Ti2WCo (P4/mmm)

The starting structure is a calculated one from the Alexandria database (agm001116162).

Our DFT code relaxed the cell in r2SCAN, with our DFT code's soft PAW datasets, plane waves to 500 eV, Gaussian smearing of 0.1 eV. That geometry also served for PBEsol+SOC (VASP). A copy was also relaxed with PBEsol (our DFT code) and the machine-learned potential MACE-MPA-0.

Computing times, on virtual CPUs of a shared AMD EPYC server
Method | k-points | One run
r2SCAN (our DFT code) | 11×11×6 | 46 s on 1 CPU
r2SCAN (VASP) | 11×11×6 | not given
PBEsol (our DFT code) | 11×11×6 | 32 s on 1 CPU
PBEsol+SOC (VASP) | 11×11×6 | not given
r2SCAN-L (VASP) | 11×11×6 | not given
r2SCAN+rVV10 (VASP) | 11×11×6 | not given
MS-PBEl (VASP) | 11×11×6 | not given
HSE06 (our DFT code) | 10×10×6 | 74 s on 6 CPUs
MACE-MPA-0 | n/a | under 1 s on 1 CPU
PBEsol+DMFT (w2dynamics) | 12×12×6 | not given
One run is the wall time to compute the 4-atom cell from scratch, at fixed geometry with those k-points, plus any analysis of its bands, orbitals and charges, which differs between methods. DMFT's k-points and times are for primitive cells, which can have fewer atoms, and one run covers its bands and all the iterations of its loop.

r2SCAN tends to overstate a metal's moments. The density of states is a broadened average over interpolated bands, and can be 20% or more from the value at the Fermi level itself. The spins were started parallel, and another order may lie lower.

Tetragonal, P4/mmm (No. 123), with a = 3.076 Å, c = 6.189 Å
Ti 2g (0, 0, 0.260)
Co 1d (1/2, 1/2, 1/2)
W 1c (1/2, 1/2, 0)

At 0 K, PBEsol finds no imaginary vibration at the zone centre.

Property | r2SCAN | PBEsol | PBEsol+SOC | MACE-MPA-0
Formation energy (eV/atom) | −0.168 | −0.206 | n/a | −0.198
Bulk modulus (GPa) | n/a | 197 | n/a | 181
Density of states within 0.4 eV of E_F (states/eV per atom) | 0.78 | 0.88 | 0.91 | n/a
Shear modulus (GPa) | n/a | 66 | n/a | 46